Monoclinic Cs2PbSe3 from first principles

This crystal was modelled from Cs2SnSe3 (C2/m) by replacing Sn by Pb.

The geometry is from r2SCAN (VASP, 500 eV cutoff) under symmetry constraints. Single-point runs followed with the hybrid PBE0 (VASP). Values from PBEsol (GPAW) and the machine-learned potential MACE-MPA-0+D3(BJ) follow a separate relaxation.

Computing times, on virtual CPUs of a shared Intel Xeon server
Method | k-points | One run
r2SCAN (VASP) | 4×4×3 | not given
r2SCAN (GPAW) | 4×4×3 | 30 min on 8 CPUs
PBEsol (GPAW) | 4×4×3 | 4 min on 4 CPUs
MS2 (VASP) | 4×4×3 | not given
PBE0 (VASP) | 3×3×2 | not given
MACE-MPA-0+D3(BJ) | n/a | under 1 s on 1 CPU
One run is the wall time to compute the 12-atom cell from scratch, at fixed geometry with those k-points, plus any analysis of its bands, orbitals and charges, which differs between methods.

Spin-orbit coupling is left out of the properties listed below, though the crystal holds Pb.

The crystal is monoclinic (C2/m). Its primitive cell in extended XYZ format, in Å:
12
Lattice="7.5456 -3.8033 -0.0143 7.5456 3.8033 -0.0143 -6.1742 0 8.845" pbc="T T T"
Se 5.335 0 0.672
Se 3.582 0 8.144
Se 1.223 0 2.394
Se 7.694 0 6.422
Se 4.459 -2 4.408
Se 4.459 2 4.408
Pb 3.77 0 2.705
Pb 5.147 0 6.111
Cs 0.489 0 6.021
Cs 8.428 0 2.795
Cs -4.071 0 7.661
Cs 12.988 0 1.156

Pb has 4 Se at 2.57 to 2.72 Å.

Band gap (eV): r2SCAN gives 1.34, PBE0 gives 2.54, PBEsol gives 0.95
Formation energy (eV/atom): r2SCAN gives −0.953, PBEsol gives −0.759, MACE-MPA-0+D3(BJ) gives −0.796
Volume per atom (Å³): r2SCAN gives 42.25, PBEsol gives 40.10, MACE-MPA-0+D3(BJ) gives 39.95
Bulk modulus (GPa): MACE-MPA-0+D3(BJ) gives 15

In r2SCAN the gap is nearly direct; the valence edge is mainly Se p; the conduction edge is mainly Se p and Pb s.

At 0 K, MACE-MPA-0+D3(BJ) finds no imaginary vibration in a supercell of 48 atoms.